Computed properties of In8MoSSe6 (P3m1)

This crystal was modelled from In8TeSSe6 (P3m1; itself made from InSe by substitution) by replacing Te by Mo.

Our DFT code relaxed the cell in r2SCAN+rVV10, with our DFT code's soft PAW datasets, plane waves to 500 eV, Gaussian smearing of 0.1 eV. A copy was also relaxed with rVV10 (our DFT code).

Computing times, on virtual CPUs of a shared Intel Xeon (Granite Rapids) server
Method | k-points | One run
r2SCAN+rVV10 (our DFT code) | 9×9×1 | 2.4 min on 4 CPUs
r2SCAN+rVV10 (VASP) | 9×9×1 | not given
rVV10 (our DFT code) | 9×9×1 | 2.2 min on 2 CPUs
HSE06 (our DFT code) | 5×5×1 | 1.8 min on 12 CPUs
One run is the wall time to compute the 16-atom cell from scratch, at fixed geometry with those k-points, plus any analysis of its bands, orbitals and charges, which differs between methods.

An atom moved by 1.2 Å as the cell relaxed, so its bonds may not be those that it was built with. A machine-learned potential finds that this structure, once disturbed, distorts and gains at least 6 meV per atom. The formation energy's elemental references include the S8 molecule. The density of states is a broadened average over interpolated bands, and can be 20% or more from the value at the Fermi level itself.

data_In8MoSSe6
_symmetry_space_group_name_H-M 'P3m1'
_symmetry_Int_Tables_number 156
_cell_length_a 3.967
_cell_length_b 3.967
_cell_length_c 32.813
_cell_angle_alpha 90
_cell_angle_beta 90
_cell_angle_gamma 120
loop_
_atom_site_label
_atom_site_fract_x
_atom_site_fract_y
_atom_site_fract_z
S1 0 0 0.4436
Se1 0 0 0.2667
Se2 0.3333 0.6667 0.0547
Se3 0 0 0.7962
Se4 0.3333 0.6667 0.5365
Se5 0.3333 0.6667 0.7003
Se6 0 0 0.9601
In1 0 0 0.1798
In2 0.3333 0.6667 0.41
In3 0.3333 0.6667 0.3245
In4 0 0 0.0946
In5 0 0 0.661
In6 0.3333 0.6667 0.9208
In7 0.3333 0.6667 0.8359
In8 0 0 0.5761
Mo1 0.3333 0.6667 0.2391

Formation energy (eV/atom): r2SCAN+rVV10 gives −0.397, rVV10 gives −0.256
Volume per atom (Å³): r2SCAN+rVV10 gives 27.94, rVV10 gives 29.38
Density of states within 0.4 eV of E_F (states/eV per atom): r2SCAN+rVV10 gives 0.23, rVV10 gives 0.32

It has no band gap in r2SCAN+rVV10, and the states at the Fermi level are mainly In p and Mo d.